Computed properties of Bi2TiAlO6 (P4/mmm)

This crystal was built from La2FeAlO6 (P4/mmm; itself made from LaAlO3 by substitution) by replacing Fe by Ti, then replacing La by Bi.

Structure relaxed by PBE in a DFT program. Relaxed separately: the machine-learned potential MACE-MPA-0.

Computing times, on virtual CPUs of a shared Intel Xeon (Granite Rapids) server
Method | k-points | One run
PBE | 8×8×4 | 60 s on 1 CPU
r2SCAN | 8×8×4 | 27 s on 1 CPU
MACE-MPA-0 | n/a | under 1 s on 1 CPU
One run is the wall time to compute the 10-atom cell from scratch, at fixed geometry with those k-points, plus any analysis of its bands, orbitals and charges, which differs between methods.

A machine-learned potential finds that this structure, once disturbed, distorts and gains at least 44 meV per atom. The density of states is a broadened average over interpolated bands, and can be 20% or more from the value at the Fermi level itself.

The crystal is tetragonal (P4/mmm). Its primitive cell in fractional coordinates:
a, b, c = 3.894, 3.894, 7.77 Å; α, β, γ = 90°, 90°, 90°
O 0.5 0 0
O 0 0.5 0
O 0 0 0.2564
O 0.5 0 0.5
O 0 0.5 0.5
O 0 0 0.7436
Al 0 0 0.5
Ti 0 0 0
Bi 0.5 0.5 0.2657
Bi 0.5 0.5 0.7343

Method | Formation energy (eV/atom) | Volume per atom (Å³) | Density of states at E_F (states/eV per atom) | Highest phonon at Γ (cm⁻¹)
PBE | −1.959 | 11.78 | 0.31 | 646
MACE-MPA-0 | −2.140 | 11.76 | n/a | 615

It has no band gap in PBE, and the states at the Fermi level are mainly Bi p and Ti d.

At 0 K, PBE finds it unstable, with imaginary vibration at the zone centre (down to 123i cm⁻¹).